Relaxed structures: NaS

Films of NaS with (10-10) faces were cut to different thicknesses. Each has the bulk's composition, and bare surfaces. The in-plane lattice was held at the bulk's, and all atoms relaxed.

The (10-10) surface of NaS (P-62m), 4.4 Å film, relaxed in PBE (GPAW):
8
Lattice="7.6718 0 0 0 5.3828 0 0 0 15.5142" pbc="T T F"
Na 1.399 0 6.562
S 3.852 1.077 6.855
S 3.852 4.306 6.855
Na 6.069 2.691 7.033
Na 2.233 2.691 8.481
S 0.016 1.077 8.659
S 0.016 4.306 8.659
Na 5.235 0 8.952

The (10-10) surface of NaS (P-62m), 11.1 Å film, relaxed in PBE (GPAW):
20
Lattice="7.6718 0 0 0 5.3828 0 0 0 22.1582" pbc="T T F"
Na 1.42 0 6.667
S 3.863 1.077 6.659
S 3.863 4.306 6.659
Na 6.013 2.691 7.067
Na 2.563 2.691 8.659
S 7.666 1.081 8.819
S 7.666 4.302 8.819
Na 4.96 0 8.996
Na 1.462 0 11.079
S 3.838 1.621 11.079
Na 6.551 2.691 11.079
S 3.838 3.762 11.079
Na 4.96 0 13.162
S 7.666 1.081 13.339
S 7.666 4.302 13.339
Na 2.563 2.691 13.499
Na 6.013 2.691 15.091
Na 1.42 0 15.491
S 3.863 1.077 15.499
S 3.863 4.306 15.499

The (10-10) surface of NaS (P-62m), 17.7 Å film, relaxed in PBE (GPAW):
32
Lattice="7.6718 0 0 0 5.3828 0 0 0 28.8022" pbc="T T F"
Na 1.42 0 6.646
S 3.861 1.077 6.674
S 3.861 4.306 6.674
Na 6.014 2.691 7.05
Na 2.559 2.691 8.67
S 7.663 1.081 8.788
S 7.663 4.301 8.788
Na 4.963 0 9.012
Na 1.458 0 11.038
S 3.837 1.62 11.111
Na 6.558 2.691 11.068
S 3.837 3.763 11.111
Na 5.026 0 13.165
S 0.004 1.08 13.262
S 0.004 4.303 13.262
Na 2.473 2.691 13.457
Na 6.309 2.691 15.345
S 3.84 1.08 15.54
S 3.84 4.303 15.54
Na 1.19 0 15.637
S 0.002 1.62 17.691
Na 2.722 2.691 17.734
S 0.002 3.763 17.691
Na 5.293 0 17.764
Na 1.127 0 19.791
S 3.827 1.081 20.014
S 3.827 4.301 20.014
Na 6.395 2.691 20.132
Na 2.178 2.691 21.752
S 0.025 1.077 22.129
S 0.025 4.306 22.129
Na 5.256 0 22.156
